Relaxed structures: ZrTiPd2Si4

In ZrTiPd2Si4, every Ti atom was replaced by V, Nb, Hf or Ta. Each began in the structure of ZrTiPd2Si4, and the atoms and the lattice relaxed within its symmetry.

ZrHfPd2Si4 (Pm), relaxed in PBEsol (VASP):
{"group": "Pm", "cell": {"a": 4.919, "b": 3.726, "c": 6.932, "beta": 90.2}, "sites": [["Hf", "1b", 0.1403, 0.5, 0.1732], ["Pd", "1a", 0.6289, 0, 0.3299], ["Pd", "1a", 0.8696, 0, 0.8327], ["Si", "1a", 0.1414, 0, 0.446], ["Si", "1a", 0.3579, 0, 0.9496], ["Si", "1b", 0.6538, 0.5, 0.0488], ["Si", "1b", 0.8472, 0.5, 0.5473], ["Zr", "1b", 0.361, 0.5, 0.6725]]}
